Monoclinic BeMgHgSe3 from first principles

BeMgHgSe3 was derived from BeCdHgTe3 (Cm; itself made from CdTe by substitution) by replacing Te by Se, then replacing Cd by Mg.

Structure relaxed by HSE06 in the program VASP. Also run on that structure: GLLB-SC (GPAW). Relaxed separately: r2SCAN (VASP) and the machine-learned potential MACE-MPA-0.

Computing times, on virtual CPUs of a shared Intel Xeon server
Method | k-points | One run
HSE06 (VASP) | 4×4×3 | not given
r2SCAN (VASP) | 6×6×5 | not given
GLLB-SC (GPAW) | 6×6×5 | 2.1 min on 2 CPUs
TM (VASP) | 6×6×5 | not given
B3LYP (VASP) | 4×4×3 | not given
MACE-MPA-0 | n/a | under 1 s on 1 CPU
One run is the wall time to compute the 6-atom cell from scratch, at fixed geometry with those k-points, plus any analysis of its bands, orbitals and charges, which differs between methods. Semilocal runs correct the energies, forces and stresses of HSE06 (VASP) for a coarse k-mesh, and a single run's time leaves them out.

Spin-orbit coupling is left out of the properties listed below, though the crystal holds Hg. The HSE06 k-mesh is coarse, which can put its gap about 0.05 eV off.

The crystal is monoclinic (Cm). Its primitive cell in extended XYZ format, in Å:
6
Lattice="6.7424 -2.0067 -0.0601 6.7424 2.0067 -0.0601 -2.4984 0 5.2764" pbc="T T T"
Be 3.68 0 1.691
Mg 10.909 0 5.135
Se 5.859 0 1.26
Se 9.97 0 2.737
Se -0.015 0 5.106
Hg 7.425 0 3.438

Mg has 4 Se at 2.54 to 2.58 Å; Be has 4 Se at 2.21 to 2.34 Å; Hg has 4 Se at 2.64 to 2.68 Å.

At 0 K, MACE-MPA-0 finds no imaginary vibration in a supercell of 48 atoms.

Property | Method and value
Band gap (eV) | HSE06 gives 2.14, r2SCAN gives 1.65, GLLB-SC gives 2.39
Formation energy (eV/atom) | HSE06 gives −0.841, r2SCAN gives −0.838, MACE-MPA-0 gives −0.707
Volume per atom (Å³) | HSE06 gives 23.70, r2SCAN gives 23.79, MACE-MPA-0 gives 24.51
Bulk modulus (GPa) | MACE-MPA-0 gives 53
Harmonic-mean electron mass (m_e) | r2SCAN gives 0.182

In HSE06 the gap is direct; the valence edge is mainly Se p; the conduction edge is mainly Se s and Hg s.